Relaxed structures: DyY2O4Cl

In DyY2O4Cl, every Dy atom was replaced by Sc, Nd or Sm. Each began in the structure of DyY2O4Cl, and the atoms and the lattice relaxed within its symmetry.

ScY2O4Cl (P4/mmm), held on the lattice of DyY2O4Cl, relaxed in PBE (VASP):
{"group": "P4/mmm", "cell": {"a": 3.917, "c": 9.012}, "sites": [["Cl", "1b", 0, 0, 0.5], ["O", "4i", 0, 0.5, 0.1439], ["Sc", "1a", 0, 0, 0], ["Y", "2h", 0.5, 0.5, 0.245]]}
